Relaxed structures: Zn6SSe5

One point defect at a time was put into Zn6SSe5: S-on-Zn antisite (site 3 of 6); Zn vacancy (site 4 of 6). The perfect cell has 24 atoms. Its lattice was held, and the atoms relaxed.

Zn6SSe5 (P1), relaxed in PBEsol (VASP):
24
Lattice="-0.0009 -3.9484 6.4831 0.0009 -3.9484 -6.4831 10.251 1.9742 -0.0014" pbc="T T T"
Se 8.008 -1.974 -5.676
Zn 4.559 -3.95 -3.227
Zn 1.051 -1.975 -3.216
Zn 8.063 -1.977 -3.218
S 9.1 -3.95 -2.447
Se 2.247 -3.949 -2.426
Se 5.742 -1.976 -2.426
S 9.1 -0.002 -2.447
Zn 9.107 -3.948 -0.11
Zn 9.107 0.001 -0.11
Zn 5.71 -5.92 0.012
Zn 2.263 -3.946 0.011
Zn 5.71 -1.972 0.012
Zn 2.263 0.002 0.011
Se 1.106 -5.921 0.822
Se 4.552 -3.947 0.821
Se 1.106 -1.972 0.822
Se 8.007 -1.974 0.807
Se 4.552 0.002 0.821
Zn 4.558 -3.95 3.256
Zn 1.05 -1.975 3.268
Zn 8.062 -1.977 3.265
Se 2.247 -3.949 4.057
Se 5.741 -1.976 4.058

A neutral S-on-Zn antisite (site 3 of 6) in Zn6SSe5 (P1), 24-atom cell, relaxed in PBEsol (VASP):
24
Lattice="-0.0009 -3.9484 6.4831 0.0009 -3.9484 -6.4831 10.251 1.9742 -0.0014" pbc="T T T"
Se 8.042 -1.992 -5.762
Zn 8.013 -1.984 -3.31
Zn 4.609 -3.83 -3.183
Zn 1.052 -1.978 -3.242
Se 2.259 -3.946 -2.47
S 9.118 -3.936 -2.513
S 9.108 -0.035 -2.502
Se 5.834 -1.977 -2.387
Zn 9.113 -3.975 -0.208
Zn 9.109 -0.02 -0.194
Zn 5.779 -5.916 -0.112
Zn 2.227 -3.935 -0.064
Zn 2.18 0.001 -0.065
S 5.633 -1.948 0.727
Se 1.087 -5.902 0.788
Se 1.091 -1.983 0.792
Se 8.09 -2.003 0.838
Se 4.488 -4.062 0.876
Se 4.427 0.185 0.867
Zn 1.069 -1.978 3.243
Zn 4.618 -4.055 3.324
Zn 8.084 -1.986 3.3
Se 2.256 -3.958 4.012
Se 5.728 -1.964 3.987

A neutral Zn vacancy (site 4 of 6) in Zn6SSe5 (P1), 24-atom cell, spin-polarized, relaxed in PBEsol (VASP):
23
Lattice="-0.0009 -3.9484 6.4831 0.0009 -3.9484 -6.4831 10.251 1.9742 -0.0014" pbc="T T T"
Se 7.989 -1.968 -5.671
Zn 1.078 -2.037 -3.172
Zn 7.989 -1.974 -3.178
S 9.096 -3.95 -2.451
Se 2.377 -3.949 -2.479
Se 5.66 -2.075 -2.473
S 9.093 -0.007 -2.44
Zn 5.672 -5.974 -0.057
Zn 2.267 -3.945 -0.071
Zn 9.111 -3.947 -0.113
Zn 5.673 -1.917 -0.054
Zn 9.105 0.006 -0.098
Zn 2.346 0.006 0.033
Se 1.122 -5.92 0.832
Se 4.563 -3.948 0.817
Se 1.124 -1.972 0.83
Se 7.992 -1.977 0.809
Se 4.588 0.002 0.95
Zn 4.611 -3.951 3.278
Zn 7.996 -1.986 3.299
Zn 1.077 -1.917 3.306
Se 5.667 -1.879 4.008
Se 2.261 -3.948 4.064
